Monoclinic MgZn5STe2Se3 from first principles

MgZn5STe2Se3 was built from MgZn5SSe5 (Pm; itself made from ZnSe by substitution) by replacing 40% of the Se by Te in an ordered pattern.

The geometry is from HSE06 (VASP, 450 eV cutoff) under symmetry constraints. Values from r2SCAN (VASP) and the machine-learned potential SevenNet-l3i5+D3(BJ) follow a separate relaxation.

Computing times, on virtual CPUs of a shared Intel Xeon server
Method | k-points | One run
HSE06 (VASP) | 3×4×2 | not given
r2SCAN (VASP) | 4×6×3 | not given
GLLB-SC (GPAW) | 4×6×3 | 2.8 min on 2 CPUs
B1WC (VASP) | 2×3×2 | not given
SevenNet-l3i5+D3(BJ) | n/a | 1 s on 1 CPU
One run is the wall time to compute the 12-atom cell from scratch, at fixed geometry with those k-points, plus any analysis of its bands, orbitals and charges, which differs between methods. Semilocal runs correct the energies, forces and stresses of HSE06 (VASP) for a coarse k-mesh, and a single run's time leaves them out.

Spin-orbit coupling is left out of the properties listed below, though the crystal holds Te. The formation energy's elemental references include the S8 molecule. The HSE06 k-mesh is coarse, which can put its gap about 0.05 eV off.

The crystal is monoclinic (Pm). Its primitive cell in extended XYZ format, in Å:
12
Lattice="7.1608 0 -0.0119 0 4.1303 0 -0.0168 0 10.1162" pbc="T T T"
Mg 6.028 2.065 6.656
S 1.253 2.065 5.885
Zn 7.046 0 10.067
Zn 3.65 2.065 0.076
Zn 2.338 0 6.583
Zn 1.293 2.065 3.52
Zn 4.675 0 3.404
Se 5.928 2.065 9.261
Se 4.708 0 5.857
Se 3.579 2.065 2.565
Te 2.36 0 9.22
Te -0.004 0 2.586

Band gap (eV): HSE06 gives 2.02, r2SCAN gives 1.60
Formation energy (eV/atom): HSE06 gives −0.860, r2SCAN gives −0.852, SevenNet-l3i5+D3(BJ) gives −0.682
Volume per atom (Å³): HSE06 gives 24.93, r2SCAN gives 24.63, SevenNet-l3i5+D3(BJ) gives 24.51
Bulk modulus (GPa): SevenNet-l3i5+D3(BJ) gives 58

In HSE06 the gap is direct; the valence edge is mainly Te p; the conduction edge is mainly Zn s and Se s. Local-orbital LDA in the program SIESTA disagrees on the band gap, giving 1.02 eV. PBEsol in the program VASP disagrees on the band gap, giving 1.02 eV.

At 0 K, SevenNet-l3i5+D3(BJ) finds no imaginary vibration in a supercell of 24 atoms. Its HSE06 energy of mixing from MgZn5SSe5 and MgZn5STe5 in the Pm structure is +4 meV/atom.